SmLiO2 (P63/mmc)

This crystal was built from SmAgO2 (P63/mmc) by replacing Ag by Li.

Method
The geometry is from PBEsol (VASP, 520 eV cutoff) under symmetry constraints. Values from the machine-learned potential SevenNet-l3i5 follow a separate relaxation.

Computing times, on virtual CPUs of a shared server
Method | k-points | One run
PBEsol (VASP) | 13×13×4 | 5.5 min on 16 CPUs
SevenNet-l3i5 | n/a | under 1 s on 1 CPU
One run is the wall time to compute the 8-atom cell from scratch, at fixed geometry with those k-points, plus any analysis of its bands, orbitals and charges, which differs between methods.

The density of states is a broadened average over interpolated bands, and can be 20% or more from the value at the Fermi level itself. PBEsol often misses the gap of magnetic compounds like this one. PBEsol: Without U the 4f levels lie too near the Fermi level. The spins were started parallel, and another order may lie lower.

Structure
data_SmLiO2
_symmetry_space_group_name_H-M 'P63/mmc'
_symmetry_Int_Tables_number 194
_cell_length_a 3.557
_cell_length_b 3.557
_cell_length_c 11.512
_cell_angle_alpha 90
_cell_angle_beta 90
_cell_angle_gamma 120
loop_
_atom_site_label
_atom_site_fract_x
_atom_site_fract_y
_atom_site_fract_z
O1 0.3333 0.6667 0.0952
Li1 0.3333 0.6667 0.25
Sm1 0 0 0

Stability
At 0 K, SevenNet-l3i5 finds no imaginary vibration in a supercell of 32 atoms.

Properties
Formation energy (eV/atom): PBEsol gives −2.620, SevenNet-l3i5 gives −2.743
Spin moment per atom (μB): PBEsol gives 1.25
Volume per atom (Å³): PBEsol gives 15.77, SevenNet-l3i5 gives 16.60
Bulk modulus (GPa): SevenNet-l3i5 gives 92
Density of states at E_F (states/eV per atom): PBEsol gives 1.41

It has no band gap in PBEsol, and the states at the Fermi level are mainly Sm f.